Tetragonal NiCo3Al2 from first principles

NiCo3Al2 was modelled from FeCo3Al2 (P4/mmm) by replacing Fe by Ni.

The geometry is from PBEsol (VASP, 450 eV cutoff) under symmetry constraints. Single-point runs followed with r2SCAN (VASP) and r2SCAN-L (VASP). Values from the machine-learned potential PET-OMat-S follow a separate relaxation.

Computing times, on virtual CPUs of a shared Intel Xeon server
Method | k-points | One run
PBEsol (VASP) | 13×13×5 | not given
r2SCAN (VASP) | 13×13×5 | not given
r2SCAN-L (VASP) | 13×13×5 | not given
PET-OMat-S | n/a | under 1 s on 1 CPU
PBEsol+DMFT (w2dynamics) | 12×12×4 | 11 min on 8 CPUs
One run is the wall time to compute the 6-atom cell from scratch, at fixed geometry with those k-points, plus any analysis of its bands, orbitals and charges, which differs between methods. DMFT's k-points and times are for primitive cells, which can have fewer atoms, and one run covers its bands and all the iterations of its loop.

r2SCAN-L is an orbital-free form of r2SCAN, which takes the density's Laplacian in place of the kinetic energy density. The density of states is a broadened average over interpolated bands, and can be 20% or more from the value at the Fermi level itself. Bulk NiCo3Al2 (NiCo3Al2) was computed with parallel spins. At its relaxed geometry under PBEsol, the lower of two antiparallel starts ends within 15 meV per magnetic atom, so the true order is left open.

The crystal is tetragonal (P4/mmm). Its primitive cell in fractional coordinates:
a, b, c = 2.827, 2.827, 8.278 Å; α, β, γ = 90°, 90°, 90°
Al 0 0 0.3283
Al 0 0 0.6717
Ni 0 0 0
Co 0.5 0.5 0.5
Co 0.5 0.5 0.1585
Co 0.5 0.5 0.8415

At 0 K, PET-OMat-S finds no imaginary vibration in a supercell of 24 atoms.

Property | Method and value
Formation energy (eV/atom) | PBEsol gives −0.328, PET-OMat-S gives −0.318
Spin moment per atom (μB) | PBEsol gives 0.38, r2SCAN gives 0.46, r2SCAN-L gives 0.41
Volume per atom (Å³) | PBEsol gives 11.02, PET-OMat-S gives 11.41
Bulk modulus (GPa) | PET-OMat-S gives 174
Density of states within 0.4 eV of E_F (states/eV per atom) | PBEsol gives 0.96, r2SCAN gives 0.65, r2SCAN-L gives 0.75

It has no band gap in PBEsol, and the states at the Fermi level are mainly Co d and Ni d. The force field EAM has no result, as it relaxes the crystal to another structure. Dynamical mean-field theory (PBEsol+DMFT in w2dynamics; U = 7.3 eV and J = 0.88 eV on Co d; U = 8.5 eV and J = 0.93 eV on Ni d) describes the paramagnet at 600 K. Such results depend on U and J. The paramagnet is a Fermi liquid. It has a mass enhancement of 2.0 and no large unscreened d moment.